Ca2CdSnF8 (P4mm)

This crystal was derived from Ba2PbSnF8 (P4mm; itself made from BaSnF4 by substitution) by replacing Ba by Ca, then replacing Pb by Cd.

Method
The geometry is from PBE+D3(BJ) (VASP, 520 eV cutoff) under symmetry constraints. Single-point runs followed with the hybrid HSE06@PBE (GPAW).

Computing times, on virtual CPUs of a shared server
Method | k-points | One run
PBE+D3(BJ) (VASP) | 6×6×3 | not given
r2SCAN+D3(BJ) (GPAW) | 6×6×3 | 30 min on 6 CPUs
HSE06@PBE (GPAW) | 3×3×1 | 95 s on 2 CPUs
One run is the wall time to compute the 12-atom cell from scratch, at fixed geometry with those k-points, plus any analysis of its bands, orbitals and charges, which differs between methods.

A machine-learned potential finds that this structure, once disturbed, distorts and gains at least 141 meV per atom. The HSE06@PBE k-mesh misses a band edge, which was reached by a step of 0.32 eV along the PBE+D3(BJ) bands.

Structure
data_Ca2CdSnF8
_symmetry_space_group_name_H-M 'P4mm'
_symmetry_Int_Tables_number 99
_cell_length_a 4.344
_cell_length_b 4.344
_cell_length_c 9.588
_cell_angle_alpha 90
_cell_angle_beta 90
_cell_angle_gamma 90
loop_
_atom_site_label
_atom_site_fract_x
_atom_site_fract_y
_atom_site_fract_z
F1 0 0.5 0.8483
F2 0 0.5 0.1906
F3 0 0.5 0.4932
F4 0 0 0.3395
F5 0.5 0.5 0.6358
Sn1 0 0 0.1181
Ca1 0 0 0.5857
Ca2 0.5 0.5 0.3938
Cd1 0.5 0.5 0.863

Stability
At 0 K, the machine-learned potential PET-MAD-S 1.6+D3(BJ) finds it unstable, with imaginary vibration at the zone centre (down to 96i cm⁻¹).

Properties
Method | Band gap (eV) | Formation energy (eV/atom) | Volume per atom (Å³) | Harmonic-mean electron mass (m_e)
PBE+D3(BJ) | 2.26 | −2.925 | 15.07 | 0.787
HSE06@PBE | 3.48 | n/a | n/a | n/a

In PBE+D3(BJ) the gap is indirect; the valence edge is mainly Sn s and F p. Local-orbital optB88-vdW in the program CP2K has no result, as its relaxation didn't settle in 14 steps.